Relaxed structures: SnGe

Films of SnGe with (0001) faces were cut to different thicknesses. Hydrogen caps every broken bond. The in-plane lattice was held at the bulk's, and all atoms relaxed.

SnGe (P-6m2), relaxed in LDA (GPAW):
{"group": "P-6m2", "cell": {"a": 4.259, "c": 7.031}, "sites": [["Ge", "2i", "2/3", "1/3", 0.1747], ["Sn", "2h", "1/3", "2/3", 0.3009]]}

The (0001) surface of SnGe (P-6m2), 7.0 Å film, hydrogen-capped, relaxed in LDA (GPAW):
6
Lattice="4.2594 0 0 -2.1297 3.6888 0 0 0 20.7345" pbc="T T F"
H 0 2.459 6.577
Sn 0 2.459 8.299
Ge 2.13 1.23 9.144
Ge 2.13 1.23 11.59
Sn 0 2.459 12.436
H 0 2.459 14.157

The (0001) surface of SnGe (P-6m2), 14.1 Å film, hydrogen-capped, relaxed in LDA (GPAW):
10
Lattice="4.2594 0 0 -2.1297 3.6888 0 0 0 27.7772" pbc="T T F"
H 0 2.459 6.585
Sn 0 2.459 8.308
Ge 2.13 1.23 9.153
Ge 2.13 1.23 11.604
Sn 0 2.459 12.491
Sn 0 2.459 15.286
Ge 2.13 1.23 16.173
Ge 2.13 1.23 18.624
Sn 0 2.459 19.47
H 0 2.459 21.192

The (0001) surface of SnGe (P-6m2), 21.1 Å film, hydrogen-capped, relaxed in LDA (GPAW):
14
Lattice="4.2594 0 0 -2.1297 3.6888 0 0 0 34.8198" pbc="T T F"
H 0 2.459 6.591
Sn 0 2.459 8.313
Ge 2.13 1.23 9.158
Ge 2.13 1.23 11.61
Sn 0 2.459 12.496
Sn 0 2.459 15.294
Ge 2.13 1.23 16.182
Ge 2.13 1.23 18.638
Sn 0 2.459 19.526
Sn 0 2.459 22.324
Ge 2.13 1.23 23.21
Ge 2.13 1.23 25.662
Sn 0 2.459 26.507
H 0 2.459 28.229
